Relaxed structures: In3Cu5O4

In In3Cu5O4, every Cu atom was replaced by Li or Ag. Each began in the structure of In3Cu5O4, and the atoms and the lattice relaxed within its symmetry.

In3Li5O4 (C2/m), unstable to distortion according to a learned potential, relaxed in PBE (VASP):
{"group": "C2/m", "cell": {"a": 10.317, "b": 6.451, "c": 6.193, "beta": 117.43}, "sites": [["In", "2d", 0, 0.5, 0.5], ["In", "4f", 0.25, 0.25, 0.5], ["Li", "2a", 0, 0, 0], ["Li", "2b", 0, 0.5, 0], ["Li", "2c", 0, 0, 0.5], ["Li", "4e", 0.25, 0.25, 0], ["O", "4i", 0.1003, 0, 0.3134], ["O", "4i", 0.2004, 0.5, 0.1119]]}
